Relaxed structures: In2AlAs2Sb

In In2AlAs2Sb, every Sb atom was replaced by P or Bi. Each began in the structure of In2AlAs2Sb, and the atoms and the lattice relaxed within its symmetry.

In2AlAs2Sb (Cm), relaxed in r2SCAN (our DFT code):
{"group": "Cm", "cell": {"a": 14.317, "b": 4.312, "c": 6.103, "beta": 114.88}, "sites": [["Al", "2a", 0.0087, 0.5, 0.7697], ["As", "2a", 0.0024, 0, 0.9772], ["As", "2a", 0.1579, 0.5, 0.6706], ["In", "2a", 0.1557, 0, 0.4158], ["In", "2a", 0.3349, 0.5, 0.0617], ["Sb", "2a", 0.3404, 0, 0.355]]}

In2AlAs2Sb (Cm), relaxed in PBEsol (our DFT code):
{"group": "Cm", "cell": {"a": 14.262, "b": 4.302, "c": 6.076, "beta": 114.88}, "sites": [["Al", "2a", 0.0087, 0.5, 0.7702], ["As", "2a", 0.0022, 0, 0.9774], ["As", "2a", 0.1583, 0.5, 0.6703], ["In", "2a", 0.1557, 0, 0.4157], ["In", "2a", 0.3349, 0.5, 0.0619], ["Sb", "2a", 0.3402, 0, 0.3546]]}

In2AlAs2Sb (Cm), relaxed in r2SCAN+D3(BJ) (VASP):
{"group": "Cm", "cell": {"a": 14.248, "b": 4.29, "c": 6.073, "beta": 114.87}, "sites": [["Al", "2a", 0.0088, 0.5, 0.7704], ["As", "2a", 0.0024, 0, 0.9769], ["As", "2a", 0.1578, 0.5, 0.6706], ["In", "2a", 0.1557, 0, 0.4157], ["In", "2a", 0.3349, 0.5, 0.0612], ["Sb", "2a", 0.3404, 0, 0.3551]]}

In2AlAs2P (Cm), relaxed in r2SCAN (our DFT code):
{"group": "Cm", "cell": {"a": 13.781, "b": 4.167, "c": 5.894, "beta": 115.15}, "sites": [["Al", "2a", 0.4959, 0, 0.2511], ["As", "2a", 0.1593, 0.5, 0.6453], ["As", "2a", 0.4991, 0.5, 0.0252], ["In", "2a", 0.1682, 0, 0.9228], ["In", "2a", 0.3364, 0.5, 0.5767], ["P", "2a", 0.3412, 0, 0.3289]]}

In2AlAs2Bi (Cm), relaxed in PBEsol (our DFT code):
{"group": "Cm", "cell": {"a": 14.41, "b": 4.333, "c": 6.151, "beta": 114.83}, "sites": [["Al", "2a", 0.0124, 0.5, 0.7781], ["As", "2a", 0.003, 0, 0.978], ["As", "2a", 0.1578, 0.5, 0.6692], ["Bi", "2a", 0.3402, 0, 0.3566], ["In", "2a", 0.1521, 0, 0.4158], ["In", "2a", 0.3346, 0.5, 0.0523]]}

In2AlAs2Bi (Cm), relaxed in r2SCAN+D3(BJ) (VASP):
{"group": "Cm", "cell": {"a": 14.39, "b": 4.317, "c": 6.146, "beta": 114.84}, "sites": [["Al", "2a", 0.0122, 0.5, 0.7776], ["As", "2a", 0.0031, 0, 0.9776], ["As", "2a", 0.1572, 0.5, 0.6695], ["Bi", "2a", 0.3406, 0, 0.3575], ["In", "2a", 0.1523, 0, 0.4157], ["In", "2a", 0.3346, 0.5, 0.052]]}

In2AlAs2Bi (Cm), held on the lattice of In2AlAs2Sb, relaxed in r2SCAN (our DFT code):
{"group": "Cm", "cell": {"a": 14.317, "b": 4.312, "c": 6.103, "beta": 114.88}, "sites": [["Al", "2a", 0.0124, 0.5, 0.7784], ["As", "2a", 0.0031, 0, 0.9769], ["As", "2a", 0.1573, 0.5, 0.6692], ["Bi", "2a", 0.3404, 0, 0.3573], ["In", "2a", 0.1522, 0, 0.4161], ["In", "2a", 0.3347, 0.5, 0.0522]]}

In2AlAs2Bi (Cm), held on the lattice of In2AlAs2Sb, relaxed in PBEsol (our DFT code):
{"group": "Cm", "cell": {"a": 14.262, "b": 4.302, "c": 6.076, "beta": 114.88}, "sites": [["Al", "2a", 0.0126, 0.5, 0.7791], ["As", "2a", 0.0029, 0, 0.9767], ["As", "2a", 0.1577, 0.5, 0.6688], ["Bi", "2a", 0.3402, 0, 0.3572], ["In", "2a", 0.1519, 0, 0.4158], ["In", "2a", 0.3347, 0.5, 0.0523]]}
